Relaxed structures from a DFT study of interstitial C in Ge (Fd-3m)

They can include metastable forms and reference structures, such as a clean host or a free molecule. Learned potentials proposed many of the starting structures, and made any amorphous part.

A periodic cell (CGe54, charge +2), relaxed in r2SCAN:
55
Lattice="8.5147 -8.5147 0 8.5147 0 8.5147 0 -8.5147 8.5147" pbc="T T T"
C 9.227 -7.812 1.768
Ge 4.975 -3.555 2.041
Ge 7.983 -6.468 2.372
Ge 1.964 -0.644 2.362
Ge 3.565 -4.952 3.488
Ge 6.388 -7.867 3.6
Ge 9.121 -10.706 3.66
Ge 5.012 -6.328 4.898
Ge 2.158 -3.546 4.926
Ge 7.786 -3.548 4.929
Ge 4.923 -0.768 4.887
Ge 7.765 -9.252 5.071
Ge 10.683 -6.368 5.07
Ge 9.179 -13.423 6.278
Ge 3.624 -7.8 6.272
Ge 12.054 -10.642 6.378
Ge 9.223 -7.807 6.414
Ge 6.399 -4.962 6.379
Ge 6.335 -10.677 6.459
Ge 2.287 -6.204 7.559
Ge 7.646 -0.877 7.551
Ge 7.818 -12.078 7.817
Ge 4.928 -9.198 7.823
Ge 10.648 -9.232 7.807
Ge 7.802 -6.38 7.808
Ge 13.519 -6.419 7.816
Ge 4.968 -3.544 7.782
Ge 10.63 -3.532 7.818
Ge 0.695 -7.787 8.417
Ge 6.506 -13.59 9.241
Ge 12.074 -13.468 9.235
Ge 9.232 -10.646 9.219
Ge 14.898 -10.648 9.231
Ge 3.439 -10.549 9.247
Ge 6.384 -7.8 9.215
Ge 12.066 -7.811 9.214
Ge 9.218 -4.965 9.219
Ge 10.646 -12.057 10.64
Ge 7.804 -9.228 10.619
Ge 13.492 -9.216 10.632
Ge 4.959 -6.396 10.632
Ge 10.649 -6.383 10.619
Ge 7.803 -3.556 10.638
Ge 14.88 -13.479 12.05
Ge 6.375 -10.659 12
Ge 9.228 -7.806 12.016
Ge 12.054 -16.258 12.107
Ge 12.085 -10.647 12.05
Ge 9.327 -13.42 12.177
Ge 10.655 -9.212 13.427
Ge 7.799 -6.4 13.423
Ge 13.482 -12.066 13.487
Ge 14.816 -16.322 14.772
Ge 9.267 -10.689 14.798
Ge 12.107 -13.447 14.973

A periodic cell (CGe54), relaxed in r2SCAN:
55
Lattice="8.5147 -8.5147 0 8.5147 0 8.5147 0 -8.5147 8.5147" pbc="T T T"
C 8.846 -8.163 1.975
Ge 4.964 -3.544 2.06
Ge 7.961 -6.487 2.376
Ge 2 -0.552 2.377
Ge 3.56 -4.952 3.524
Ge 9.202 -10.684 3.613
Ge 6.353 -7.822 3.608
Ge 4.951 -6.359 4.944
Ge 7.783 -3.575 4.893
Ge 4.941 -0.73 4.899
Ge 7.788 -9.241 4.992
Ge 10.707 -6.323 5.041
Ge 2.15 -3.57 4.952
Ge 9.217 -13.47 6.334
Ge 3.566 -7.807 6.329
Ge 6.383 -10.646 6.432
Ge 12.066 -10.644 6.371
Ge 9.236 -7.794 6.374
Ge 6.387 -4.962 6.37
Ge 7.657 -0.88 7.482
Ge 2.162 -6.352 7.697
Ge 7.818 -12.087 7.805
Ge 4.944 -9.209 7.804
Ge 10.654 -9.218 7.781
Ge 7.812 -6.375 7.78
Ge 13.55 -6.379 7.804
Ge 4.968 -3.548 7.784
Ge 10.657 -3.484 7.8
Ge 9.122 -16.459 8.648
Ge 12.056 -13.489 9.216
Ge 9.239 -10.641 9.207
Ge 14.917 -10.631 9.197
Ge 6.389 -7.789 9.207
Ge 12.085 -7.793 9.192
Ge 9.239 -4.944 9.19
Ge 6.508 -13.565 9.285
Ge 3.456 -10.514 9.281
Ge 10.67 -12.043 10.623
Ge 7.809 -9.22 10.605
Ge 13.519 -9.19 10.603
Ge 4.983 -6.364 10.624
Ge 10.665 -6.364 10.594
Ge 7.838 -3.517 10.604
Ge 14.919 -13.438 12.028
Ge 6.38 -10.648 12.011
Ge 12.112 -10.624 12.025
Ge 9.24 -7.79 12.003
Ge 12.104 -16.235 12.111
Ge 9.314 -13.434 12.113
Ge 10.662 -9.21 13.406
Ge 7.818 -6.374 13.409
Ge 13.507 -12.039 13.469
Ge 14.847 -16.301 14.765
Ge 9.253 -10.711 14.75
Ge 12.127 -13.424 14.965

A periodic cell (CGe54, charge -2), relaxed in r2SCAN:
55
Lattice="8.5147 -8.5147 0 8.5147 0 8.5147 0 -8.5147 8.5147" pbc="T T T"
Ge 7.827 -6.391 2.06
Ge 4.942 -3.589 2.099
Ge 2.119 -0.7 2.082
Ge 9.214 -10.664 3.49
Ge 6.366 -7.795 3.465
Ge 3.529 -5.001 3.547
Ge 7.779 -9.23 4.875
Ge 4.96 -6.432 4.949
Ge 10.649 -6.351 4.9
Ge 2.094 -3.567 4.941
Ge 7.729 -3.584 5.011
Ge 4.944 -0.785 5.017
Ge 6.303 -10.687 6.216
Ge 9.201 -7.786 6.294
Ge 12.02 -10.718 6.441
Ge 6.299 -4.996 6.449
Ge 9.316 -13.547 6.453
Ge 3.513 -7.754 6.455
Ge 7.697 -12.107 7.621
Ge 4.942 -9.282 7.722
Ge 10.591 -9.205 7.733
Ge 13.482 -6.395 7.724
Ge 7.793 -6.413 7.773
Ge 10.645 -3.586 7.78
Ge 4.758 -3.737 7.937
Ge 7.81 -0.745 7.884
Ge 2.467 -6.083 8.013
Ge 8.998 -10.618 8.999
Ge 9.335 -16.224 9.12
Ge 12.039 -7.744 9.107
Ge 6.374 -13.495 9.178
Ge 3.54 -10.663 9.208
Ge 14.815 -10.689 9.209
Ge 6.361 -7.867 9.165
Ge 9.207 -4.988 9.211
Ge 12.48 -12.957 10.252
Ge 10.309 -11.911 10.522
Ge 13.417 -9.129 10.521
Ge 7.745 -9.269 10.6
Ge 10.629 -6.416 10.61
Ge 7.756 -3.598 10.635
Ge 5.091 -6.507 10.756
C 12.911 -11.923 11.811
Ge 11.764 -10.401 11.77
Ge 9.321 -7.973 12.029
Ge 12.062 -16.386 12.095
Ge 15.227 -13.779 12.138
Ge 9.155 -13.446 12.052
Ge 6.346 -10.686 12.066
Ge 13.728 -12.414 13.403
Ge 10.683 -9.274 13.572
Ge 8.049 -6.599 13.557
Ge 14.934 -16.389 14.916
Ge 12.09 -13.487 14.861
Ge 9.184 -10.68 14.932

A periodic cell (CGe54, charge -1, atomic moments summing to 0.5 μB), relaxed in r2SCAN:
55
Lattice="8.5147 -8.5147 0 8.5147 0 8.5147 0 -8.5147 8.5147" pbc="T T T"
C 9.266 -7.873 1.724
Ge 4.896 -3.458 1.864
Ge 7.986 -6.561 2.248
Ge 10.489 -9.055 2.612
Ge 3.603 -4.882 3.447
Ge 6.402 -7.844 3.578
Ge 9.123 -10.715 3.711
Ge 5.01 -6.323 4.834
Ge 7.756 -3.594 4.836
Ge 2.154 -3.582 4.962
Ge 4.999 -0.742 4.965
Ge 7.716 -9.266 5.091
Ge 10.686 -6.3 5.106
Ge 3.631 -7.729 6.212
Ge 9.191 -13.458 6.346
Ge 12.063 -10.648 6.391
Ge 9.219 -7.806 6.411
Ge 6.386 -4.964 6.357
Ge 6.301 -10.682 6.52
Ge 2.186 -6.357 7.589
Ge 7.757 -0.775 7.56
Ge 7.785 -12.123 7.841
Ge 4.87 -9.158 7.79
Ge 10.645 -9.233 7.811
Ge 7.791 -6.373 7.801
Ge 13.539 -6.372 7.837
Ge 4.97 -3.561 7.795
Ge 10.579 -3.436 7.795
Ge 1.269 -8.4 8.474
Ge 12.029 -13.526 9.181
Ge 9.216 -10.661 9.224
Ge 14.936 -10.609 9.168
Ge 3.142 -10.229 9.198
Ge 6.365 -7.806 9.216
Ge 12.074 -7.799 9.219
Ge 9.225 -4.94 9.209
Ge 6.502 -13.606 9.354
Ge 10.643 -12.093 10.623
Ge 7.787 -9.231 10.627
Ge 13.508 -9.223 10.616
Ge 4.944 -6.388 10.63
Ge 10.656 -6.356 10.619
Ge 7.804 -3.517 10.618
Ge 14.883 -13.455 12.037
Ge 6.317 -10.693 11.97
Ge 12.076 -10.653 12.03
Ge 9.227 -7.794 12.014
Ge 9.269 -13.509 12.099
Ge 12.14 -16.215 12.242
Ge 10.65 -9.218 13.417
Ge 7.798 -6.372 13.42
Ge 13.473 -12.056 13.488
Ge 9.162 -10.719 14.719
Ge 14.871 -16.279 14.846
Ge 12.1 -13.393 15.041

A periodic cell (CGe54, charge +1, atomic moments summing to 0.5 μB), relaxed in r2SCAN:
55
Lattice="8.5147 -8.5147 0 8.5147 0 8.5147 0 -8.5147 8.5147" pbc="T T T"
C 9.224 -7.811 1.802
Ge 4.97 -3.55 2.044
Ge 7.928 -6.503 2.389
Ge 2.014 -0.598 2.387
Ge 3.564 -4.952 3.495
Ge 9.155 -10.679 3.623
Ge 6.351 -7.875 3.622
Ge 4.988 -6.349 4.911
Ge 7.774 -3.563 4.912
Ge 2.165 -3.531 4.912
Ge 4.949 -0.745 4.908
Ge 7.766 -9.264 5.051
Ge 10.682 -6.351 5.054
Ge 9.208 -13.419 6.276
Ge 3.608 -7.817 6.277
Ge 12.062 -10.64 6.38
Ge 9.223 -7.807 6.401
Ge 6.392 -4.968 6.38
Ge 6.347 -10.681 6.46
Ge 2.274 -6.236 7.564
Ge 7.66 -0.855 7.557
Ge 7.819 -12.098 7.813
Ge 4.931 -9.209 7.812
Ge 10.647 -9.23 7.798
Ge 7.802 -6.382 7.798
Ge 13.519 -6.406 7.81
Ge 4.968 -3.548 7.783
Ge 10.629 -3.511 7.813
Ge 0.705 -7.8 8.443
Ge 12.065 -13.48 9.23
Ge 9.228 -10.651 9.217
Ge 14.903 -10.642 9.228
Ge 6.38 -7.801 9.215
Ge 12.069 -7.81 9.215
Ge 9.221 -4.959 9.216
Ge 6.501 -13.597 9.259
Ge 3.44 -10.533 9.261
Ge 10.642 -12.066 10.63
Ge 7.802 -9.228 10.612
Ge 13.484 -9.223 10.628
Ge 4.965 -6.389 10.629
Ge 10.649 -6.382 10.612
Ge 7.806 -3.545 10.629
Ge 14.887 -13.468 12.049
Ge 6.372 -10.659 12.009
Ge 12.077 -10.657 12.049
Ge 9.226 -7.804 12.018
Ge 12.095 -16.251 12.135
Ge 9.296 -13.449 12.14
Ge 10.645 -9.221 13.419
Ge 7.807 -6.387 13.419
Ge 13.481 -12.064 13.485
Ge 14.84 -16.306 14.786
Ge 9.244 -10.701 14.79
Ge 12.101 -13.446 14.976

A periodic cell (CGe54), relaxed in r2SCAN:
55
Lattice="8.5147 -8.5147 0 8.5147 0 8.5147 0 -8.5147 8.5147" pbc="T T T"
Ge 7.777 -6.373 2.128
Ge 4.967 -3.574 2.111
Ge 2.142 -0.694 2.186
Ge 9.212 -10.654 3.569
Ge 6.381 -7.801 3.567
Ge 3.543 -4.964 3.557
Ge 7.73 -3.601 4.81
Ge 7.79 -9.232 4.975
Ge 4.957 -6.383 4.972
Ge 10.625 -6.359 4.994
Ge 2.12 -3.556 4.977
Ge 4.984 -0.721 4.984
Ge 9.209 -13.496 6.389
Ge 6.362 -10.651 6.393
Ge 12.062 -10.649 6.395
Ge 3.528 -7.809 6.392
Ge 9.206 -7.802 6.395
Ge 6.394 -4.949 6.394
C 9.442 -1.951 7.617
Ge 7.787 -12.075 7.796
Ge 4.929 -9.248 7.8
Ge 10.639 -9.221 7.794
Ge 2.106 -6.399 7.805
Ge 7.787 -6.387 7.81
Ge 13.48 -6.405 7.758
Ge 4.96 -3.554 7.812
Ge 10.486 -3.466 8.09
Ge 7.954 -0.876 8.107
Ge 6.365 -13.5 9.213
Ge 12.058 -13.504 9.226
Ge 9.212 -10.645 9.204
Ge 6.34 -7.803 9.213
Ge 12.066 -7.8 9.21
Ge 9.257 -16.276 9.317
Ge 14.846 -10.705 9.316
Ge 3.565 -10.626 9.3
Ge 9.14 -5.022 9.323
Ge 10.632 -12.068 10.611
Ge 7.783 -9.221 10.597
Ge 13.484 -9.203 10.633
Ge 10.662 -6.371 10.613
Ge 4.946 -6.396 10.668
Ge 7.738 -3.601 10.742
Ge 9.224 -13.512 12.017
Ge 12.091 -10.655 11.998
Ge 6.336 -10.637 11.997
Ge 9.184 -7.721 11.956
Ge 12.061 -16.311 12.131
Ge 14.834 -13.517 12.162
Ge 10.748 -9.043 13.225
Ge 13.404 -12.067 13.532
Ge 7.78 -6.432 13.517
Ge 9.229 -10.503 14.297
Ge 14.997 -16.461 14.98
Ge 11.932 -13.407 14.997

A periodic cell (CGe54, charge -1, atomic moments summing to 0.5 μB), relaxed in r2SCAN:
55
Lattice="8.5147 -8.5147 0 8.5147 0 8.5147 0 -8.5147 8.5147" pbc="T T T"
Ge 2.131 -0.612 2.038
Ge 7.841 -6.335 2.064
Ge 4.946 -3.491 2.187
Ge 9.227 -10.549 3.481
Ge 6.428 -7.777 3.491
Ge 3.524 -4.931 3.595
Ge 7.824 -9.173 4.948
Ge 5.003 -6.376 4.926
Ge 2.093 -3.439 4.941
Ge 10.649 -6.362 4.956
Ge 7.793 -3.547 4.986
Ge 4.926 -0.673 5.009
Ge 3.633 -7.915 6.266
Ge 6.408 -10.577 6.403
Ge 12.047 -10.63 6.443
Ge 9.235 -7.769 6.401
Ge 6.356 -4.953 6.418
Ge 9.105 -13.121 6.492
Ge 1.594 -6.785 6.931
Ge 5.006 -9.185 7.838
Ge 10.631 -9.186 7.84
Ge 7.801 -6.37 7.813
Ge 10.64 -3.536 7.817
Ge 7.748 -0.716 7.807
Ge 13.392 -6.348 7.921
Ge 4.841 -3.648 7.869
Ge 7.776 -11.821 8.003
Ge 11.767 -13.771 9.004
Ge 9.246 -16.227 9.083
Ge 14.855 -10.688 9.178
Ge 3.552 -10.614 9.228
Ge 6.359 -13.408 9.267
Ge 6.409 -7.763 9.293
Ge 12.038 -7.791 9.309
Ge 9.227 -4.963 9.252
Ge 9.254 -10.514 9.397
Ge 10.682 -12.138 10.556
Ge 13.503 -9.248 10.64
Ge 4.892 -6.333 10.561
Ge 7.805 -3.518 10.627
Ge 10.642 -6.371 10.692
Ge 7.829 -9.111 10.797
Ge 14.919 -13.531 11.989
Ge 12.221 -10.872 11.992
Ge 12.071 -16.29 12.053
Ge 9.229 -13.449 12.063
Ge 6.38 -10.594 12.131
Ge 9.55 -8.007 12.146
Ge 10.888 -9.531 13.417
Ge 13.609 -12.147 13.507
Ge 16.027 -14.566 13.836
C 9.057 -7.193 13.782
Ge 12.064 -13.466 14.921
Ge 9.231 -10.631 14.902
Ge 14.751 -16.28 15.038

A periodic cell (CGe54, charge -2), relaxed in r2SCAN:
55
Lattice="8.5147 -8.5147 0 8.5147 0 8.5147 0 -8.5147 8.5147" pbc="T T T"
Ge 7.579 -6.148 1.786
Ge 2.044 -0.635 2.213
Ge 4.735 -3.319 2.27
Ge 6.509 -7.77 3.331
Ge 9.301 -10.731 3.644
Ge 3.457 -4.913 3.656
Ge 5.087 -6.38 4.764
Ge 7.794 -3.667 4.761
Ge 7.841 -9.201 4.864
Ge 10.621 -6.413 4.866
Ge 1.914 -3.769 5.262
Ge 5.172 -0.495 5.256
Ge 3.791 -7.851 6.197
Ge 12.079 -10.663 6.251
Ge 6.427 -10.6 6.336
Ge 6.42 -5.001 6.326
Ge 9.242 -7.818 6.363
Ge 8.964 -13.909 7.101
Ge 10.689 -9.26 7.742
Ge 2.512 -6.516 7.725
Ge 4.979 -3.558 7.711
Ge 7.933 -1.091 7.719
Ge 5.014 -9.241 7.791
Ge 7.822 -6.405 7.786
Ge 10.652 -3.591 7.788
Ge 7.717 -11.976 7.891
Ge 13.397 -6.281 7.898
C 8.137 -15.236 8.562
Ge 1.011 -8.109 8.816
Ge 12.211 -13.52 9.235
Ge 14.939 -10.79 9.239
Ge 9.247 -10.594 9.235
Ge 3.416 -10.515 9.222
Ge 12.024 -7.821 9.236
Ge 6.048 -13.132 9.306
Ge 6.421 -7.817 9.254
Ge 9.234 -5.002 9.253
Ge 10.683 -12.099 10.561
Ge 13.528 -9.257 10.565
Ge 7.818 -9.231 10.706
Ge 5.023 -6.425 10.728
Ge 10.645 -6.404 10.705
Ge 7.837 -3.613 10.731
Ge 9.197 -13.592 11.846
Ge 12.111 -10.684 11.999
Ge 12.137 -16.398 12.157
Ge 14.97 -13.561 12.192
Ge 6.323 -10.551 12.175
Ge 9.224 -7.81 12.159
Ge 13.501 -12.078 13.486
Ge 10.703 -9.283 13.454
Ge 7.841 -6.442 13.671
Ge 9.267 -10.884 14.703
Ge 12.021 -13.514 14.853
Ge 15.318 -16.058 15.627

A periodic cell (CGe128, charge -2), relaxed in r2SCAN:
129
Lattice="11.353 -11.353 0 11.353 0 11.353 0 -11.353 11.353" pbc="T T T"
Ge 10.661 -9.218 2.118
Ge 7.811 -6.386 2.116
Ge 4.977 -3.535 2.126
Ge 2.183 -0.664 2.169
Ge 12.091 -13.456 3.549
Ge 9.23 -10.634 3.533
Ge 6.393 -7.801 3.549
Ge 3.553 -4.958 3.545
Ge 13.518 -9.213 4.932
Ge 4.971 -0.671 4.944
Ge 10.653 -12.049 4.958
Ge 7.813 -9.222 4.961
Ge 4.969 -6.38 4.963
Ge 10.648 -6.38 4.959
Ge 2.136 -3.539 4.969
Ge 7.808 -3.543 4.964
Ge 12.07 -16.325 6.383
Ge 9.212 -13.458 6.367
Ge 14.919 -13.46 6.375
Ge 6.387 -10.636 6.388
Ge 12.075 -10.61 6.36
Ge 3.559 -7.807 6.395
Ge 9.228 -7.797 6.389
Ge 6.394 -4.966 6.393
Ge 10.633 -14.894 7.772
Ge 7.812 -12.049 7.806
Ge 13.485 -12.039 7.779
Ge 4.977 -9.222 7.818
Ge 10.65 -9.215 7.804
Ge 16.348 -9.162 7.77
Ge 2.141 -6.384 7.809
Ge 7.809 -6.385 7.815
Ge 13.446 -6.383 7.841
Ge 4.974 -3.536 7.802
Ge 10.644 -3.546 7.819
Ge 7.813 -0.732 7.843
Ge 9.192 -16.349 9.139
Ge 14.917 -16.318 9.229
Ge 12.051 -13.464 9.191
Ge 3.564 -10.655 9.24
Ge 9.217 -10.619 9.231
Ge 14.914 -10.594 9.178
Ge 12.139 -19.172 9.284
Ge 17.747 -13.503 9.262
Ge 6.399 -13.449 9.26
Ge 6.393 -7.8 9.251
Ge 12.024 -7.789 9.269
Ge 9.222 -4.966 9.252
Ge 10.605 -17.739 10.573
Ge 7.818 -14.92 10.61
Ge 13.465 -14.889 10.604
Ge 10.639 -12.055 10.627
Ge 16.312 -12.03 10.606
Ge 13.484 -9.217 10.632
Ge 19.172 -9.232 10.637
Ge 16.347 -6.388 10.634
Ge 4.999 -12.028 10.682
Ge 2.205 -9.216 10.698
Ge 7.798 -9.229 10.679
Ge 4.96 -6.389 10.67
Ge 10.599 -6.39 10.706
Ge 7.794 -3.583 10.696
Ge 13.49 -3.55 10.667
Ge 10.671 -0.738 10.679
Ge 12.002 -16.322 11.98
Ge 9.22 -13.488 12.045
Ge 14.885 -13.454 12.018
Ge 17.745 -10.623 12.032
Ge 12.097 -22 12.076
Ge 9.235 -19.159 12.053
Ge 15 -19.219 12.148
Ge 17.736 -16.361 12.139
Ge 6.394 -16.31 12.061
Ge 3.554 -13.459 12.075
Ge 20.599 -13.51 12.087
Ge 6.327 -10.567 12.142
Ge 12.058 -10.635 12.057
Ge 14.911 -7.798 12.053
Ge 12.056 -4.959 12.087
Ge 9.16 -7.788 12.152
Ge 13.405 -17.768 13.332
Ge 16.297 -14.858 13.437
Ge 7.79 -12.057 13.44
Ge 19.172 -12.018 13.415
Ge 10.642 -14.903 13.46
Ge 13.478 -12.054 13.468
Ge 10.647 -9.214 13.482
Ge 16.328 -9.218 13.469
Ge 13.49 -6.389 13.478
Ge 10.655 -3.555 13.539
Ge 5.27 -8.944 13.714
Ge 7.688 -6.473 13.662
Ge 14.701 -16.254 14.695
Ge 15.017 -21.882 14.828
Ge 17.73 -13.38 14.803
Ge 12.073 -19.142 14.889
Ge 9.225 -16.316 14.898
Ge 20.544 -16.305 14.928
Ge 6.397 -13.466 14.904
Ge 12.048 -13.471 14.893
Ge 9.223 -10.662 14.872
Ge 14.902 -10.635 14.895
Ge 12.063 -7.79 14.91
Ge 18.183 -18.586 15.938
Ge 16.001 -17.57 16.203
Ge 19.112 -14.759 16.224
Ge 13.453 -14.891 16.296
Ge 10.635 -12.063 16.308
Ge 16.322 -12.05 16.305
Ge 13.491 -9.219 16.314
Ge 10.629 -6.403 16.348
Ge 7.942 -9.31 16.448
Ge 17.449 -16.051 17.446
C 18.583 -17.577 17.534
Ge 14.859 -19.101 17.741
Ge 12.057 -16.314 17.749
Ge 14.951 -13.536 17.729
Ge 12.169 -10.747 17.73
Ge 17.755 -22.021 17.777
Ge 20.904 -19.422 17.833
Ge 9.226 -13.482 17.752
Ge 19.423 -18.055 19.127
Ge 13.557 -12.123 19.149
Ge 16.341 -14.885 19.223
Ge 10.883 -9.404 19.267
Ge 20.616 -22.034 20.615
Ge 17.792 -19.158 20.583
Ge 14.898 -16.325 20.599
Ge 12.086 -13.489 20.586

A periodic cell (CGe128, charge -1, atomic moments summing to 0.5 μB), relaxed in r2SCAN:
129
Lattice="11.353 -11.353 0 11.353 0 11.353 0 -11.353 11.353" pbc="T T T"
C 12.099 -10.69 1.737
Ge 4.823 -3.398 1.925
Ge 7.886 -6.468 2.092
Ge 10.802 -9.381 2.275
Ge 13.334 -11.907 2.595
Ge 6.401 -7.8 3.537
Ge 3.596 -4.894 3.479
Ge 9.211 -10.67 3.606
Ge 11.979 -13.557 3.718
Ge 4.97 -6.341 4.904
Ge 7.762 -3.551 4.904
Ge 7.805 -9.221 4.961
Ge 10.64 -6.388 4.959
Ge 2.153 -3.592 4.99
Ge 5.011 -0.734 4.992
Ge 10.573 -12.088 5.07
Ge 13.508 -9.151 5.078
Ge 3.561 -7.767 6.321
Ge 12.057 -16.318 6.387
Ge 14.902 -13.484 6.397
Ge 6.416 -10.655 6.362
Ge 12.057 -10.638 6.414
Ge 9.222 -7.804 6.39
Ge 6.382 -4.962 6.373
Ge 9.167 -13.506 6.476
Ge 5.022 -9.176 7.686
Ge 10.596 -3.605 7.684
Ge 10.636 -14.923 7.833
Ge 13.483 -12.065 7.813
Ge 10.634 -9.216 7.819
Ge 16.341 -9.217 7.832
Ge 2.139 -6.368 7.761
Ge 7.799 -6.379 7.796
Ge 4.969 -3.551 7.806
Ge 7.784 -0.722 7.757
Ge 7.751 -12.071 7.867
Ge 13.49 -6.329 7.871
Ge 12.035 -19.093 9.147
Ge 3.625 -10.565 9.069
Ge 14.899 -16.326 9.223
Ge 12.055 -13.48 9.234
Ge 17.743 -13.481 9.222
Ge 9.211 -10.639 9.24
Ge 14.898 -10.636 9.234
Ge 6.383 -7.803 9.211
Ge 12.058 -7.793 9.239
Ge 9.222 -4.963 9.211
Ge 9.201 -16.329 9.257
Ge 6.32 -13.481 9.3
Ge 2.181 -9.147 10.414
Ge 10.556 -0.765 10.404
Ge 10.639 -17.758 10.649
Ge 13.479 -14.905 10.638
Ge 10.631 -12.064 10.65
Ge 16.322 -12.061 10.637
Ge 4.879 -11.987 10.627
Ge 7.788 -9.218 10.647
Ge 19.177 -9.221 10.647
Ge 4.953 -6.403 10.64
Ge 10.637 -6.369 10.647
Ge 7.818 -3.538 10.639
Ge 13.404 -3.453 10.631
Ge 7.772 -14.92 10.669
Ge 13.482 -9.213 10.65
Ge 16.337 -6.355 10.667
Ge 1.228 -11.178 11.293
Ge 14.861 -19.193 12.035
Ge 17.736 -16.32 12.046
Ge 20.607 -13.443 12.031
Ge 3.099 -13.029 11.982
Ge 9.368 -19.303 12.101
Ge 6.389 -16.327 12.143
Ge 12.06 -16.328 12.062
Ge 9.204 -13.483 12.066
Ge 14.902 -13.484 12.059
Ge 6.363 -10.646 12.062
Ge 12.058 -10.64 12.062
Ge 17.745 -10.642 12.061
Ge 9.214 -7.795 12.061
Ge 14.902 -7.786 12.066
Ge 12.064 -4.944 12.061
Ge 13.473 -17.758 13.473
Ge 10.635 -14.907 13.47
Ge 16.323 -14.904 13.473
Ge 7.775 -12.07 13.482
Ge 13.481 -12.062 13.472
Ge 19.175 -12.054 13.471
Ge 4.942 -9.227 13.477
Ge 10.637 -9.216 13.472
Ge 16.326 -9.216 13.47
Ge 7.797 -6.376 13.48
Ge 13.491 -6.355 13.481
Ge 10.645 -3.522 13.473
Ge 6.315 -13.527 14.836
Ge 17.719 -19.151 14.894
Ge 9.218 -16.337 14.888
Ge 14.897 -16.327 14.889
Ge 20.571 -16.298 14.895
Ge 12.056 -13.485 14.888
Ge 17.746 -13.477 14.889
Ge 9.21 -10.642 14.884
Ge 14.903 -10.637 14.888
Ge 12.063 -7.79 14.883
Ge 12.09 -19.149 14.961
Ge 14.978 -21.909 15.081
Ge 16.313 -17.73 16.325
Ge 13.478 -14.905 16.302
Ge 19.149 -14.894 16.326
Ge 10.635 -12.058 16.296
Ge 16.323 -12.06 16.302
Ge 7.792 -9.221 16.3
Ge 13.477 -9.215 16.296
Ge 10.641 -6.373 16.3
Ge 17.736 -21.991 17.738
Ge 20.563 -19.143 17.713
Ge 12.072 -16.354 17.714
Ge 9.187 -13.496 17.674
Ge 14.901 -13.483 17.723
Ge 12.059 -10.641 17.716
Ge 14.925 -19.096 17.834
Ge 17.73 -16.311 17.752
Ge 13.48 -12.06 19.126
Ge 10.629 -9.211 19.113
Ge 19.155 -17.736 19.155
Ge 16.306 -14.889 19.168
Ge 11.984 -13.559 20.42
Ge 20.505 -21.969 20.494
Ge 17.747 -19.136 20.608
Ge 14.897 -16.251 20.657
